Relaxed structures: Mg2SiO4

A uniaxial stress strained Mg2SiO4 along [0001]. Positive strain is tensile. Indices refer to the conventional cell of the ordered crystal (P-3m1). The atoms and the rest of the lattice relaxed, so that the only stress is the imposed one.

Mg2SiO4 (P-3m1), relaxed in PBEsol (our DFT code):
{"group": "P-3m1", "cell": {"a": 5.947, "c": 4.791}, "sites": [["Mg", "1a", 0, 0, 0], ["Mg", "3f", 0, 0.5, 0.5], ["O", "2d", "1/3", "2/3", 0.2667], ["O", "6i", 0.1879, 0.3758, 0.777], ["Si", "2d", "1/3", "2/3", 0.9278]]}

Mg2SiO4 (P-3m1), -1% uniaxial strain along [0001], relaxed in PBEsol (our DFT code):
{"group": "P-3m1", "cell": {"a": 5.963, "c": 4.743}, "sites": [["Mg", "1a", 0, 0, 0], ["Mg", "3f", 0, 0.5, 0.5], ["O", "2d", "1/3", "2/3", 0.269], ["O", "6i", 0.188, 0.3761, 0.7771], ["Si", "2d", "1/3", "2/3", 0.9277]]}

Mg2SiO4 (P-3m1), -1% uniaxial strain along [0001], relaxed in LDA (VASP):
{"group": "P-3m1", "cell": {"a": 5.881, "c": 4.707}, "sites": [["Mg", "1a", 0, 0, 0], ["Mg", "3f", 0, 0.5, 0.5], ["O", "2d", "1/3", "2/3", 0.2718], ["O", "6i", 0.1868, 0.3737, 0.777], ["Si", "2d", "1/3", "2/3", 0.9294]]}

Mg2SiO4 (P-3m1), +1% uniaxial strain along [0001], relaxed in PBEsol (our DFT code):
{"group": "P-3m1", "cell": {"a": 5.933, "c": 4.838}, "sites": [["Mg", "1a", 0, 0, 0], ["Mg", "3f", 0, 0.5, 0.5], ["O", "2d", "1/3", "2/3", 0.2644], ["O", "6i", 0.1878, 0.3755, 0.7769], ["Si", "2d", "1/3", "2/3", 0.9279]]}

Mg2SiO4 (P-3m1), +1% uniaxial strain along [0001], relaxed in LDA (VASP):
{"group": "P-3m1", "cell": {"a": 5.85, "c": 4.802}, "sites": [["Mg", "1a", 0, 0, 0], ["Mg", "3f", 0, 0.5, 0.5], ["O", "2d", "1/3", "2/3", 0.2674], ["O", "6i", 0.1866, 0.3731, 0.7768], ["Si", "2d", "1/3", "2/3", 0.9297]]}

Mg2SiO4 (P-3m1), +2% uniaxial strain along [0001], relaxed in PBEsol (our DFT code):
{"group": "P-3m1", "cell": {"a": 5.92, "c": 4.886}, "sites": [["Mg", "1a", 0, 0, 0], ["Mg", "3f", 0, 0.5, 0.5], ["O", "2d", "1/3", "2/3", 0.2622], ["O", "6i", 0.1876, 0.3753, 0.7767], ["Si", "2d", "1/3", "2/3", 0.9278]]}

Mg2SiO4 (P-3m1), +2% uniaxial strain along [0001], relaxed in LDA (VASP):
{"group": "P-3m1", "cell": {"a": 5.837, "c": 4.85}, "sites": [["Mg", "1a", 0, 0, 0], ["Mg", "3f", 0, 0.5, 0.5], ["O", "2d", "1/3", "2/3", 0.2653], ["O", "6i", 0.1864, 0.3729, 0.7768], ["Si", "2d", "1/3", "2/3", 0.9298]]}

Mg2SiO4 (P-3m1), +2% uniaxial strain along [0001], relaxed in r2SCAN (VASP):
{"group": "P-3m1", "cell": {"a": 5.898, "c": 4.87}, "sites": [["Mg", "1a", 0, 0, 0], ["Mg", "3f", 0, 0.5, 0.5], ["O", "2d", "1/3", "2/3", 0.2615], ["O", "6i", 0.1878, 0.3755, 0.7764], ["Si", "2d", "1/3", "2/3", 0.9275]]}

Mg2SiO4 (P-3m1), +2% uniaxial strain along [0001], other dimensions held, relaxed in PBEsol (our DFT code):
{"group": "P-3m1", "cell": {"a": 5.947, "c": 4.886}, "sites": [["Mg", "1a", 0, 0, 0], ["Mg", "3f", 0, 0.5, 0.5], ["O", "2d", "1/3", "2/3", 0.2622], ["O", "6i", 0.1881, 0.3763, 0.7768], ["Si", "2d", "1/3", "2/3", 0.9276]]}

Mg2SiO4 (P-3m1), +2% uniaxial strain along [0001], other dimensions held, relaxed in LDA (VASP):
{"group": "P-3m1", "cell": {"a": 5.866, "c": 4.85}, "sites": [["Mg", "1a", 0, 0, 0], ["Mg", "3f", 0, 0.5, 0.5], ["O", "2d", "1/3", "2/3", 0.2654], ["O", "6i", 0.187, 0.3739, 0.7769], ["Si", "2d", "1/3", "2/3", 0.9296]]}
